Relaxed structures: LiBr

The crystal structure of LiBr was changed from wurtzite to rocksalt or CsCl type. The composition was held, and the atoms and the lattice relaxed within each structure's symmetry.

LiBr (Pm-3m), unstable to distortion according to a learned potential, relaxed in PBEsol (VASP):
{"group": "Pm-3m", "cell": {"a": 3.463}, "sites": [["Br", "1b", 0.5, 0.5, 0.5], ["Li", "1a", 0, 0, 0]]}

LiBr (Pm-3m), unstable to distortion according to a learned potential, relaxed in LDA (Quantum ESPRESSO):
{"group": "Pm-3m", "cell": {"a": 3.412}, "sites": [["Br", "1b", 0.5, 0.5, 0.5], ["Li", "1a", 0, 0, 0]]}
